Magnetic moments of Ca6Au14NiGe7 (Pm)

The starting structure is that of Ca6Au15Ge7 (Pm), with the Au on one of its sites replaced by Ni.

VASP relaxed the atoms and the lattice in PBE, with PBE PAW potentials (Ca_pv, Ni_pv, Ge_d, Au), a 520 eV cutoff, Gaussian smearing of 0.1 eV and 3×6×2 k-points along the computed cell's own vectors. The spins are collinear and spin–orbit coupling is left out, so no moment has an orbital part. An atom's moment is the part within a sphere round it, so the atoms' moments needn't add up to the cell's.

Computing times, on virtual CPUs of a shared Intel Xeon server
Method | k-points | Work | Runs | Total CPU time
PBE (VASP) | 3×6×2 | 1 cell of 28 atoms, relaxed | 3 | 5.9 h
A total includes any relaxation, mostly from another method's geometry, and further runs for band edges, spin states, other properties or references, whose cells and meshes can differ.

The PBE formation energy is against the pure elements, each relaxed by the same method, and has no fitted corrections. In a test on known compounds, such values lay typically 0.05 eV per atom from measured enthalpies, and over 0.18 in one case of ten. It doesn't show whether the crystal is stable against other compounds.

The crystal is monoclinic (Pm). Its 28-atom cell in fractional coordinates:
a, b, c = 9.499, 4.452, 13.455 Å; α, β, γ = 90°, 91.16°, 90°
Ca 0.9964 0.5 0.815
Ca 0.9983 0.5 0.1835
Ca 0.4983 0 0.6887
Ca 0.4995 0 0.3138
Ca 0.4997 0 0.0008
Ca 0.0137 0.5 0.5056
Ni 0.6296 0.5 0.8348
Ge 0.3815 0.5 0.8272
Ge 0.6467 0.5 0.1886
Ge 0.8512 0 0.6831
Ge 0.1472 0 0.3095
Ge 0.7351 0.5 0.3788
Ge 0.7494 0 0.866
Ge 0.2186 0 0.1183
Au 0.7292 0.5 0.6466
Au 0.2598 0.5 0.3578
Au 0.2448 0 0.8612
Au 0.7602 0 0.141
Au 0.3823 0.5 0.1602
Au 0.8874 0 0.3418
Au 0.1134 0 0.6624
Au 0.5036 0.5 0.4909
Au 0.9865 0 0.992
Au 0.2014 0.5 0.9922
Au 0.7744 0.5 0.0003
Au 0.7077 0 0.5058
Au 0.2924 0 0.4964
Au 0.2917 0.5 0.6377

Spin moments in μB, in the same order of atoms:
PBE: 0.00 0.00 0.00 0.00 0.00 0.00 0.00 0.00 0.00 0.00 0.00 0.00 0.00 0.00 0.00 0.00 0.00 0.00 0.00 0.00 0.00 0.00 0.00 0.00 0.00 0.00 0.00 0.00

Property | Method and value
Net spin moment of the 28-atom cell | PBE gives 0.00 μB
Formation energy | PBE gives −0.504 eV/atom
Volume | PBE gives 20.32 Å³ per atom

In PBE the state given has no atom with a moment of 0.1 μB or more, and no gap or one of under 0.1 eV. Its spins started with sizes of 1.5 μB on Ni. The crystal was relaxed from a start with parallel spins. No antiparallel start was tried, and one might keep its moments. The relaxation kept the symmetry of the atoms and their starting spins. Any distortions of under 0.02 Å were then averaged out.